Zr4NiPd3Bi4 (Fmm2)

This crystal was built from ZrNiBi (Pmma) by replacing 75% of the Ni by Pd in an ordered pattern.

How was it computed?
r2SCAN+D3(BJ): meta-GGA DFT (VASP), gave the structure
rev-vdW-DF2: plane-wave DFT (VASP), relaxed for itself
vdW-DF2: plane-wave DFT (VASP), at the r2SCAN+D3(BJ) geometry

Computing times, on virtual CPUs of a shared AMD EPYC server
Method | k-points | One run
r2SCAN+D3(BJ) (VASP) | 6×6×6 | 6.4 min on 16 CPUs
rev-vdW-DF2 (VASP) | 6×6×6 | 2.9 min on 12 CPUs
vdW-DF2 (VASP) | 6×6×6 | 6.9 min on 4 CPUs
One run is the wall time to compute the 12-atom cell from scratch, at fixed geometry with those k-points, plus any analysis of its bands, orbitals and charges, which differs between methods.

A machine-learned potential finds that this structure, once disturbed, distorts and gains at least 13 meV per atom. The properties listed below are for a state with no moment on Ni. vdW-DF2 is the second nonlocal van der Waals functional, made for molecules. The density of states is a broadened average over interpolated bands, and can be 20% or more from the value at the Fermi level itself.

What does the calculation predict?
Property | r2SCAN+D3(BJ) | rev-vdW-DF2 | vdW-DF2
Formation energy (eV/atom) | −0.458 | −0.442 | n/a
Volume per atom (Å³) | 23.46 | 23.65 | n/a
Density of states within 0.4 eV of E_F (states/eV per atom) | 0.68 | 0.77 | 0.78

It has no band gap in r2SCAN+D3(BJ).

Where are the atoms?
data_Zr4NiPd3Bi4
_symmetry_space_group_name_H-M 'Fmm2'
_symmetry_Int_Tables_number 42
_cell_length_a 6.519
_cell_length_b 8.44
_cell_length_c 20.467
_cell_angle_alpha 90
_cell_angle_beta 90
_cell_angle_gamma 90
loop_
_atom_site_label
_atom_site_fract_x
_atom_site_fract_y
_atom_site_fract_z
Pd1 0 0 0.5875
Ni1 0 0 0.0873
Pd2 0 0.2422 0.1611
Zr1 0.2491 0 0.2025
Zr2 0.25 0.25 0.0469
Bi1 0 0 0.4503
Bi2 0 0 0.9564
Bi3 0 0.2518 0.2987